Relaxed structures: In2Bi2Se5

In In2Bi2Se5, one In atom in 14 was replaced by Ga or Pb. All runs used one cell of 63 atoms, in which the atoms and the lattice relaxed.

In2Bi2Se5 (P-3m1), relaxed in rVV10:
{"group": "P-3m1", "cell": {"a": 4.252, "c": 16.376}, "sites": [["Bi", "2c", 0, 0, 0.3278], ["In", "2d", "1/3", "2/3", 0.1029], ["Se", "1a", 0, 0, 0], ["Se", "2d", "1/3", "2/3", 0.4231], ["Se", "2d", "1/3", "2/3", 0.7938]]}

Ga substituting for In in In2Bi2Se5 (P-3m1), 1 in 14, relaxed in rVV10 (doubtful: the cells may differ in a second way, such as a distortion that only some of them made, so their differences needn't come from the stated change):
{"group": "P3", "cell": {"a": 11.194, "c": 16.581}, "sites": [["Bi", "1b", "1/3", "2/3", 0.3279], ["Bi", "1b", "1/3", "2/3", 0.6704], ["Bi", "3d", 0.0463, 0.8084, 0.671], ["Bi", "3d", 0.0475, 0.809, 0.3285], ["Bi", "3d", 0.4761, 0.0953, 0.6703], ["Bi", "3d", 0.4762, 0.0955, 0.3284], ["Ga", "1c", "2/3", "1/3", 0.8856], ["In", "1a", 0, 0, 0.1032], ["In", "3d", 0.0935, 0.6179, 0.8918], ["In", "3d", 0.1414, 0.4285, 0.1033], ["In", "3d", 0.2399, 0.0491, 0.8919], ["In", "3d", 0.4294, 0.2859, 0.1023], ["Se", "1a", 0, 0, 0.422], ["Se", "1a", 0, 0, 0.7884], ["Se", "1b", "1/3", "2/3", 0.0166], ["Se", "1c", "2/3", "1/3", 0.2062], ["Se", "1c", "2/3", "1/3", 0.5744], ["Se", "3d", 0.0491, 0.8099, 0.016], ["Se", "3d", 0.0952, 0.619, 0.5748], ["Se", "3d", 0.0955, 0.6184, 0.2059], ["Se", "3d", 0.1429, 0.4286, 0.7883], ["Se", "3d", 0.1432, 0.4277, 0.4222], ["Se", "3d", 0.2372, 0.0467, 0.5752], ["Se", "3d", 0.2383, 0.0463, 0.2053], ["Se", "3d", 0.4287, 0.286, 0.4225], ["Se", "3d", 0.4316, 0.2867, 0.7888], ["Se", "3d", 0.4766, 0.0959, 0.0153]]}

Pb substituting for In in In2Bi2Se5 (P-3m1), 1 in 14, relaxed in rVV10 (doubtful: the cells may differ in a second way, such as a distortion that only some of them made, so their differences needn't come from the stated change):
{"group": "P3", "cell": {"a": 11.23, "c": 16.655}, "sites": [["Bi", "1c", "2/3", "1/3", 0.3296], ["Bi", "1c", "2/3", "1/3", 0.6719], ["Bi", "3d", 0.0949, 0.4748, 0.6715], ["Bi", "3d", 0.095, 0.4793, 0.3319], ["Bi", "3d", 0.2387, 0.1902, 0.6717], ["Bi", "3d", 0.2388, 0.19, 0.3305], ["In", "1b", "1/3", "2/3", 0.8957], ["In", "3d", 0.0475, 0.2377, 0.8953], ["In", "3d", 0.1438, 0.7131, 0.1089], ["In", "3d", 0.4307, 0.1445, 0.1087], ["In", "3d", 0.4779, 0.3835, 0.895], ["Pb", "1a", 0, 0, 0.1132], ["Se", "1a", 0, 0, 0.4243], ["Se", "1a", 0, 0, 0.7928], ["Se", "1b", "1/3", "2/3", 0.213], ["Se", "1b", "1/3", "2/3", 0.5796], ["Se", "1c", "2/3", "1/3", 0.9824], ["Se", "3d", 0.0469, 0.2379, 0.5789], ["Se", "3d", 0.048, 0.2397, 0.2128], ["Se", "3d", 0.0964, 0.4754, 0.9823], ["Se", "3d", 0.1421, 0.7142, 0.4253], ["Se", "3d", 0.1437, 0.715, 0.7944], ["Se", "3d", 0.2347, 0.1882, 0.9818], ["Se", "3d", 0.4255, 0.1425, 0.7936], ["Se", "3d", 0.4288, 0.1425, 0.4244], ["Se", "3d", 0.4766, 0.3818, 0.213], ["Se", "3d", 0.4772, 0.3805, 0.5792]]}
